Monoclinic MgZnAl8Hf2N12 from first principles

MgZnAl8Hf2N12 was derived from MgAl4ZrN6 (Cm; itself made from YAl2N3 by substitution) by replacing Zr by Hf, then replacing 50% of the Mg by Zn in an ordered pattern. Its cell repeats the parent's along one axis only, so it is a superlattice, whose gap and energy can be far from those of a well-mixed alloy.

Quantum ESPRESSO relaxed the cell in PBEsol, with GBRV 1.5 ultrasoft PBEsol pseudopotentials, cutoffs of 45 Ry for the orbitals and 360 Ry for the density, and Gaussian smearing of 0.02 eV. That geometry also served for the hybrid HSE06 (VASP).

Computing times, on virtual CPUs of a shared server
Method | k-points | One run
PBEsol (Quantum ESPRESSO) | 4×4×2 | 3.1 min on 6 CPUs
HSE06 (VASP) | 2×2×1 | not given
One run is the wall time to compute the 24-atom cell from scratch, at fixed geometry with those k-points, plus any analysis of its bands, orbitals and charges, which differs between methods.

Monoclinic, Cm (No. 8), with a = 5.604 Å, b = 9.720 Å, c = 10.042 Å, β = 90.0°
N 4b (0.159, 0.178, 0.9323), 4b (0.152, 0.181, 0.4340), 4b (0.341, 0.324, 0.6845), 4b (0.345, 0.320, 0.1830), 2a (0.693, 0, 0.9517), 2a (0.695, 0, 0.4399), 2a (0.313, 0, 0.6953), 2a (0.309, 0, 0.2028)
Zn 2a (0.318, 0, 0.9939)
Mg 2a (0.322, 0, 0.4850)
Al 4b (0.166, 0.167, 0.7458), 4b (0.164, 0.169, 0.2491), 4b (0.344, 0.326, 0.9928), 4b (0.337, 0.329, 0.4916)
Hf 2a (0.666, 0, 0.7460), 2a (0.670, 0, 0.2350)

At 0 K, the machine-learned potential PET-OMAD-S finds no imaginary vibration at the zone centre.

Band gap (eV): PBEsol gives 3.40, HSE06 gives 4.81
Formation energy (eV/atom): PBEsol gives −1.371
Volume per atom (Å³): PBEsol gives 11.40

In PBEsol the gap is nearly direct in this ordered cell; the valence edge is mainly N p.